Orthorhombic PdCuSnBi from first principles

This crystal was built from AuCuSnBi (Pmm2; itself made from SnCu by substitution) by replacing Au by Pd.

We optimised the atoms and lattice with plane-wave PBE in VASP, keeping the symmetry. For comparison we relaxed it with the machine-learned potential PET-OMat-S.

Computing times, on virtual CPUs of a shared server
Method | k-points | One run
PBE (VASP) | 8×7×5 | 2.8 min on 2 CPUs
PET-OMat-S | n/a | under 1 s on 1 CPU
One run is the wall time to compute the 8-atom cell from scratch, at fixed geometry with those k-points, plus any analysis of its bands, orbitals and charges, which differs between methods.

The density of states is a broadened average over interpolated bands, and can be 20% or more from the value at the Fermi level itself.

The crystal is orthorhombic (Pmm2). Its primitive cell in fractional coordinates:
a, b, c = 4.256, 5.536, 7.314 Å; α, β, γ = 90°, 90°, 90°
Cu 0 0.7316 0.9974
Cu 0 0.2684 0.9974
Sn 0 0.5 0.6617
Sn 0.5 0.5 0.169
Pd 0.5 0.7475 0.5025
Pd 0.5 0.2525 0.5025
Bi 0.5 0 0.8439
Bi 0 0 0.3255

Property | Method and value
Formation energy (eV/atom) | PBE gives −0.158, PET-OMat-S gives −0.153
Volume per atom (Å³) | PBE gives 21.54, PET-OMat-S gives 21.41
Bulk modulus (GPa) | PET-OMat-S gives 78
Density of states at E_F (states/eV per atom) | PBE gives 0.47
Highest phonon at Γ (cm⁻¹) | PET-OMat-S gives 212

It has no band gap in PBE.

At 0 K, local-orbital PBE in the program SIESTA finds no imaginary vibration at the zone centre, though PET-OMat-S finds a vibration that is very soft or unstable.